Relaxed structures: Li2NbVSe4

Films of Li2NbVSe4 with (11-20) faces were cut to different thicknesses. Each has the bulk's composition, and bare surfaces. The in-plane lattice was held at the bulk's, and all atoms relaxed.

The (11-20) surface of Li2NbVSe4 (P-6m2), 3.4 Å film, spin-polarized, relaxed in PBEsol:
16
Lattice="13.3901 0 0 0 5.9316 0 0 0 14.7124" pbc="T T F"
Se 1.764 1.093 6.234
Se 11.626 1.093 6.234
Se 5.027 4.831 6.399
Se 8.363 4.831 6.399
Li 3.349 2.994 6.773
Li 10.041 2.994 6.773
V 6.695 3.31 7.321
Nb 0 5.545 7.332
V 6.695 0.344 7.391
Nb 0 2.579 7.381
Li 3.349 0.028 7.939
Li 10.041 0.028 7.939
Se 5.027 1.866 8.313
Se 8.363 1.866 8.313
Se 1.764 4.059 8.479
Se 11.626 4.059 8.479

The (11-20) surface of Li2NbVSe4 (P-6m2), 5.1 Å film, relaxed in PBEsol:
24
Lattice="13.3901 0 0 0 5.9316 0 0 0 16.4249" pbc="T T F"
Se 1.829 0.959 6.254
Se 11.561 0.959 6.254
Se 4.958 4.959 6.329
Se 8.432 4.959 6.329
Li 3.45 2.937 6.685
Li 9.94 2.937 6.685
Nb 0 2.483 6.791
V 6.695 3.568 6.985
Li 3.417 0.017 8.212
Li 9.973 0.017 8.212
Nb 0 0.288 8.212
Se 5.199 1.891 8.212
Se 8.192 1.891 8.212
Se 1.619 4.037 8.212
Se 11.771 4.037 8.212
V 6.695 5.549 8.212
V 6.695 3.568 9.44
Nb 0 2.483 9.633
Li 3.45 2.937 9.74
Li 9.94 2.937 9.74
Se 4.958 4.959 10.096
Se 8.432 4.959 10.096
Se 1.829 0.959 10.17
Se 11.561 0.959 10.17

The (11-20) surface of Li2NbVSe4 (P-6m2), 6.8 Å film, relaxed in PBEsol:
32
Lattice="13.3901 0 0 0 5.9316 0 0 0 18.1373" pbc="T T F"
Se 1.713 1.007 6.333
Se 11.677 1.007 6.333
Se 5.046 4.813 6.298
Se 8.345 4.813 6.298
Li 3.454 2.894 6.656
Li 9.936 2.894 6.656
Nb 0 2.732 6.96
V 6.695 0.012 7.778
V 6.695 3.681 7.762
Li 3.431 5.923 7.896
Li 9.959 5.923 7.896
Nb 0 0.005 8.198
Se 1.751 4.012 8.251
Se 11.64 4.012 8.251
Se 5.194 1.861 8.484
Se 8.196 1.861 8.484
Se 5.194 4.827 9.653
Se 8.196 4.827 9.653
Se 1.751 1.047 9.886
Se 11.64 1.047 9.886
Nb 0 2.97 9.939
Li 3.431 2.957 10.241
Li 9.959 2.957 10.241
V 6.695 0.715 10.375
V 6.695 2.978 10.36
Nb 0 5.698 11.178
Li 3.454 5.86 11.481
Li 9.936 5.86 11.481
Se 5.046 1.848 11.84
Se 8.345 1.848 11.84
Se 1.713 3.973 11.804
Se 11.677 3.973 11.804

The (11-20) surface of Li2NbVSe4 (P-6m2), 8.6 Å film, spin-polarized, relaxed in PBEsol (doubtful):
40
Lattice="13.3901 0 0 0 5.9316 0 0 0 19.8497" pbc="T T F"
Se 1.675 0.999 6.278
Se 11.715 0.999 6.278
Se 4.938 4.912 6.33
Se 8.452 4.912 6.33
Li 3.448 2.833 6.629
Li 9.942 2.833 6.629
Nb 0 2.785 6.813
V 6.695 3.644 7.11
Li 3.324 0.105 8.036
Li 10.066 0.105 8.036
Nb 0 5.9 8.103
Se 5.208 1.903 8.196
Se 8.182 1.903 8.196
Se 1.74 3.994 8.221
Se 11.65 3.994 8.221
V 6.695 5.681 8.343
Se 1.596 0.971 9.925
Se 11.794 0.971 9.925
Li 3.431 2.822 9.925
Li 9.959 2.822 9.925
Nb 0 3.027 9.925
V 6.695 3.112 9.925
Se 4.992 4.951 9.925
Se 8.398 4.951 9.925
V 6.695 5.681 11.506
Se 1.74 3.994 11.629
Se 11.65 3.994 11.629
Se 5.208 1.903 11.654
Se 8.182 1.903 11.654
Nb 0 5.9 11.747
Li 3.324 0.105 11.814
Li 10.066 0.105 11.814
V 6.695 3.644 12.74
Nb 0 2.785 13.037
Li 3.448 2.833 13.22
Li 9.942 2.833 13.22
Se 4.938 4.912 13.52
Se 8.452 4.912 13.52
Se 1.675 0.999 13.572
Se 11.715 0.999 13.572
